Relaxed structures: C22H14

Hydrostatic pressure was applied to C22H14. The atoms and the lattice relaxed at each pressure.

C22H14 (P-1), at 1 GPa, relaxed in vdW-DF-C09 (SIESTA) (doubtful: it relaxed to a cell whose proportions differ from the given one's by over 8%):
{"group": "P-1", "cell": {"a": 6.129, "b": 6.973, "c": 13.95, "alpha": 80.63, "beta": 88.3, "gamma": 83.69}, "sites": [["C", "2i", 0.0368, 0.281, 0.3066], ["C", "2i", 0.0381, 0.9399, 0.1027], ["C", "2i", 0.0558, 0.2856, 0.6337], ["C", "2i", 0.0707, 0.8782, 0.2045], ["C", "2i", 0.0839, 0.1583, 0.3945], ["C", "2i", 0.0869, 0.222, 0.7367], ["C", "2i", 0.1603, 0.438, 0.1439], ["C", "2i", 0.1628, 0.1015, 0.9417], ["C", "2i", 0.1958, 0.0403, 0.0431], ["C", "2i", 0.2046, 0.3102, 0.2324], ["C", "2i", 0.2137, 0.3841, 0.577], ["C", "2i", 0.2847, 0.6015, 0.983], ["C", "2i", 0.2871, 0.2631, 0.7808], ["C", "2i", 0.3008, 0.0571, 0.4124], ["C", "2i", 0.3207, 0.2025, 0.8818], ["C", "2i", 0.3275, 0.4704, 0.0714], ["C", "2i", 0.4085, 0.4282, 0.621], ["C", "2i", 0.409, 0.7635, 0.8217], ["C", "2i", 0.425, 0.2078, 0.2505], ["C", "2i", 0.4445, 0.3681, 0.7204], ["C", "2i", 0.4517, 0.6337, 0.911], ["C", "2i", 0.4676, 0.0814, 0.3423], ["H", "2i", 0.0084, 0.4838, 0.8695], ["H", "2i", 0.0472, 0.8604, 0.5482], ["H", "2i", 0.099, 0.7448, 0.3992], ["H", "2i", 0.116, 0.6795, 0.9696], ["H", "2i", 0.1314, 0.6407, 0.7074], ["H", "2i", 0.1846, 0.4326, 0.4975], ["H", "2i", 0.2235, 0.9098, 0.2384], ["H", "2i", 0.24, 0.8408, 0.8079], ["H", "2i", 0.3366, 0.9577, 0.483], ["H", "2i", 0.3494, 0.0711, 0.0768], ["H", "2i", 0.3636, 0.9968, 0.6438], ["H", "2i", 0.4035, 0.5996, 0.2454], ["H", "2i", 0.4707, 0.4848, 0.4237], ["H", "2i", 0.4743, 0.2335, 0.9153]]}

C22H14 (P-1), at 2 GPa, relaxed in r2SCAN+D3(BJ) (our DFT code) (doubtful: two programs disagree under rVV10):
{"group": "P-1", "cell": {"a": 6.025, "b": 7.129, "c": 13.9, "alpha": 79.38, "beta": 87.76, "gamma": 84.34}, "sites": [["C", "2i", 0.0386, 0.9426, 0.1017], ["C", "2i", 0.0413, 0.2829, 0.3086], ["C", "2i", 0.0542, 0.2789, 0.6353], ["C", "2i", 0.0704, 0.8831, 0.2027], ["C", "2i", 0.0852, 0.2163, 0.7375], ["C", "2i", 0.0876, 0.1619, 0.3946], ["C", "2i", 0.1624, 0.1002, 0.9406], ["C", "2i", 0.1639, 0.4381, 0.146], ["C", "2i", 0.1946, 0.042, 0.041], ["C", "2i", 0.2075, 0.3134, 0.2335], ["C", "2i", 0.2104, 0.3762, 0.5783], ["C", "2i", 0.2855, 0.2586, 0.7798], ["C", "2i", 0.2866, 0.5977, 0.9845], ["C", "2i", 0.303, 0.0636, 0.4109], ["C", "2i", 0.3187, 0.2005, 0.8793], ["C", "2i", 0.3288, 0.4705, 0.0723], ["C", "2i", 0.4056, 0.4199, 0.6202], ["C", "2i", 0.4092, 0.7564, 0.8226], ["C", "2i", 0.4273, 0.2141, 0.25], ["C", "2i", 0.442, 0.3624, 0.7178], ["C", "2i", 0.451, 0.63, 0.9114], ["C", "2i", 0.4681, 0.0891, 0.3411], ["H", "2i", 0.0005, 0.4867, 0.8659], ["H", "2i", 0.0399, 0.858, 0.5485], ["H", "2i", 0.0973, 0.7516, 0.3959], ["H", "2i", 0.1222, 0.6729, 0.9727], ["H", "2i", 0.1224, 0.6415, 0.7037], ["H", "2i", 0.1829, 0.4227, 0.5008], ["H", "2i", 0.2199, 0.9158, 0.2344], ["H", "2i", 0.2447, 0.8312, 0.8105], ["H", "2i", 0.3366, 0.9666, 0.4794], ["H", "2i", 0.3445, 0.0747, 0.0724], ["H", "2i", 0.3675, 0.986, 0.6467], ["H", "2i", 0.4097, 0.6045, 0.2499], ["H", "2i", 0.4685, 0.233, 0.9108], ["H", "2i", 0.4754, 0.4971, 0.4247]]}

C22H14 (P-1), at 2 GPa, relaxed in rVV10 (VASP) (doubtful: two programs disagree under rVV10):
{"group": "P-1", "cell": {"a": 6.037, "b": 7.154, "c": 13.933, "alpha": 79.22, "beta": 88.2, "gamma": 84.17}, "sites": [["C", "2i", 0.0381, 0.2847, 0.3086], ["C", "2i", 0.0384, 0.9426, 0.1026], ["C", "2i", 0.0555, 0.2797, 0.6334], ["C", "2i", 0.07, 0.8828, 0.2042], ["C", "2i", 0.0843, 0.1625, 0.3953], ["C", "2i", 0.0861, 0.2167, 0.7362], ["C", "2i", 0.162, 0.44, 0.1454], ["C", "2i", 0.1627, 0.1005, 0.9409], ["C", "2i", 0.1949, 0.0419, 0.0419], ["C", "2i", 0.205, 0.3148, 0.2337], ["C", "2i", 0.2126, 0.3772, 0.5766], ["C", "2i", 0.286, 0.5995, 0.9835], ["C", "2i", 0.2869, 0.259, 0.7795], ["C", "2i", 0.3004, 0.0624, 0.4125], ["C", "2i", 0.3199, 0.2004, 0.8798], ["C", "2i", 0.3278, 0.4717, 0.072], ["C", "2i", 0.4083, 0.4204, 0.6195], ["C", "2i", 0.4099, 0.7578, 0.8212], ["C", "2i", 0.4256, 0.2136, 0.2512], ["C", "2i", 0.4444, 0.3624, 0.7179], ["C", "2i", 0.4514, 0.6307, 0.9107], ["C", "2i", 0.4664, 0.0876, 0.3428], ["H", "2i", 0.003, 0.4837, 0.8673], ["H", "2i", 0.044, 0.8567, 0.5481], ["H", "2i", 0.0963, 0.7508, 0.3986], ["H", "2i", 0.121, 0.6758, 0.9709], ["H", "2i", 0.1263, 0.6387, 0.7045], ["H", "2i", 0.1853, 0.4237, 0.4986], ["H", "2i", 0.22, 0.9152, 0.2366], ["H", "2i", 0.2448, 0.8338, 0.8082], ["H", "2i", 0.3338, 0.9647, 0.4814], ["H", "2i", 0.3452, 0.0742, 0.0741], ["H", "2i", 0.3687, 0.9889, 0.644], ["H", "2i", 0.4064, 0.6049, 0.2493], ["H", "2i", 0.4703, 0.2326, 0.912], ["H", "2i", 0.4721, 0.4967, 0.4253]]}

C22H14 (P-1), at 2 GPa, relaxed in r2SCAN+D4 (our DFT code):
{"group": "P-1", "cell": {"a": 6.028, "b": 7.165, "c": 13.932, "alpha": 79.18, "beta": 87.7, "gamma": 84.37}, "sites": [["C", "2i", 0.0384, 0.9431, 0.1016], ["C", "2i", 0.0417, 0.2836, 0.3086], ["C", "2i", 0.0544, 0.2781, 0.6356], ["C", "2i", 0.0701, 0.8838, 0.2025], ["C", "2i", 0.0852, 0.2153, 0.7377], ["C", "2i", 0.0879, 0.1625, 0.3944], ["C", "2i", 0.1617, 0.1005, 0.9405], ["C", "2i", 0.1641, 0.4383, 0.146], ["C", "2i", 0.1942, 0.0424, 0.0407], ["C", "2i", 0.2074, 0.3138, 0.2333], ["C", "2i", 0.2105, 0.3752, 0.5787], ["C", "2i", 0.2848, 0.2583, 0.7798], ["C", "2i", 0.2869, 0.5975, 0.9846], ["C", "2i", 0.3032, 0.0644, 0.4105], ["C", "2i", 0.3181, 0.2002, 0.8791], ["C", "2i", 0.3289, 0.4707, 0.0723], ["C", "2i", 0.4052, 0.4191, 0.6204], ["C", "2i", 0.4097, 0.7559, 0.8229], ["C", "2i", 0.427, 0.2149, 0.2497], ["C", "2i", 0.4414, 0.3617, 0.7178], ["C", "2i", 0.4513, 0.6295, 0.9116], ["C", "2i", 0.4679, 0.09, 0.3406], ["H", "2i", 0, 0.5134, 0.1342], ["H", "2i", 0.0396, 0.8574, 0.5488], ["H", "2i", 0.0968, 0.7527, 0.3954], ["H", "2i", 0.1217, 0.6408, 0.7038], ["H", "2i", 0.1228, 0.6726, 0.9729], ["H", "2i", 0.1832, 0.4217, 0.5012], ["H", "2i", 0.2193, 0.9166, 0.2341], ["H", "2i", 0.2454, 0.8306, 0.8108], ["H", "2i", 0.3365, 0.9676, 0.4789], ["H", "2i", 0.3437, 0.0751, 0.0721], ["H", "2i", 0.368, 0.9852, 0.6472], ["H", "2i", 0.4105, 0.6051, 0.25], ["H", "2i", 0.4676, 0.2329, 0.9106], ["H", "2i", 0.4758, 0.4981, 0.4246]]}

C22H14 (P-1), at 2 GPa, relaxed in SCAN+rVV10 (VASP):
{"group": "P-1", "cell": {"a": 6.002, "b": 7.117, "c": 13.859, "alpha": 79.5, "beta": 87.9, "gamma": 84.3}, "sites": [["C", "2i", 0.0387, 0.9427, 0.102], ["C", "2i", 0.0421, 0.2826, 0.3092], ["C", "2i", 0.0543, 0.2788, 0.6347], ["C", "2i", 0.0703, 0.8836, 0.2033], ["C", "2i", 0.0853, 0.2162, 0.7372], ["C", "2i", 0.089, 0.1608, 0.3951], ["C", "2i", 0.1622, 0.1008, 0.9409], ["C", "2i", 0.1636, 0.4378, 0.1462], ["C", "2i", 0.1949, 0.0426, 0.0415], ["C", "2i", 0.2079, 0.3128, 0.2337], ["C", "2i", 0.211, 0.3762, 0.578], ["C", "2i", 0.2855, 0.5978, 0.9846], ["C", "2i", 0.2858, 0.2589, 0.78], ["C", "2i", 0.3054, 0.0618, 0.411], ["C", "2i", 0.3191, 0.2009, 0.8797], ["C", "2i", 0.3287, 0.4705, 0.0724], ["C", "2i", 0.4065, 0.4204, 0.6204], ["C", "2i", 0.4076, 0.757, 0.8227], ["C", "2i", 0.4286, 0.2132, 0.2499], ["C", "2i", 0.4426, 0.3628, 0.7182], ["C", "2i", 0.4503, 0.63, 0.9115], ["C", "2i", 0.4705, 0.0877, 0.341], ["H", "2i", 0.0017, 0.4865, 0.8655], ["H", "2i", 0.0387, 0.8589, 0.5478], ["H", "2i", 0.098, 0.752, 0.3967], ["H", "2i", 0.1202, 0.6733, 0.9729], ["H", "2i", 0.1224, 0.6411, 0.7031], ["H", "2i", 0.1832, 0.4229, 0.5002], ["H", "2i", 0.2204, 0.9168, 0.2354], ["H", "2i", 0.2421, 0.8321, 0.8107], ["H", "2i", 0.3391, 0.9641, 0.4796], ["H", "2i", 0.3452, 0.0755, 0.0734], ["H", "2i", 0.3642, 0.9878, 0.6467], ["H", "2i", 0.4083, 0.6038, 0.2493], ["H", "2i", 0.4696, 0.2336, 0.9116], ["H", "2i", 0.4743, 0.4962, 0.4246]]}
